Computed properties of Au2AgSn (P-6m2)

The starting structure is that of AuSn (P6_3/mmc), with 1/2 of the Sn replaced by Ag in one ordered arrangement.

How was it computed?
The geometry is from LDA (GPAW, 550 eV cutoff) under symmetry constraints. Values from the machine-learned potential PET-OMAD-S follow a separate relaxation.

Computing times, on virtual CPUs of a shared server
Method | k-points | One run
LDA (GPAW) | 10×10×7 | 91 s on 2 CPUs
PET-OMAD-S | n/a | under 1 s on 1 CPU
One run is the wall time to compute the 4-atom cell from scratch, at fixed geometry with those k-points, plus any analysis of its bands, orbitals and charges, which differs between methods.

The density of states is a broadened average over interpolated bands, and can be 20% or more from the value at the Fermi level itself. The Fermi velocity is from interpolated bands, which at times puts it 10 to 20% too low.

What does the calculation predict?
Formation energy (eV/atom): LDA gives −0.009, PET-OMAD-S gives 0.000
Volume per atom (Å³): LDA gives 20.56, PET-OMAD-S gives 21.14
Density of states at E_F (states/eV per atom): LDA gives 0.44
Highest phonon at Γ (cm⁻¹): LDA gives 159, PET-OMAD-S gives 165
Mean Fermi velocity (10⁵ m/s): LDA gives 8.6

It has no band gap in LDA.

What is known of its stability?
At 0 K, LDA finds almost no stiffness against one strain.

Where are the atoms?
data_Au2AgSn
_symmetry_space_group_name_H-M 'P-6m2'
_symmetry_Int_Tables_number 187
_cell_length_a 4.118
_cell_length_b 4.118
_cell_length_c 5.601
_cell_angle_alpha 90
_cell_angle_beta 90
_cell_angle_gamma 120
loop_
_atom_site_label
_atom_site_fract_x
_atom_site_fract_y
_atom_site_fract_z
Ag1 0.6667 0.3333 0.5
Sn1 0.3333 0.6667 0
Au1 0 0 0.2538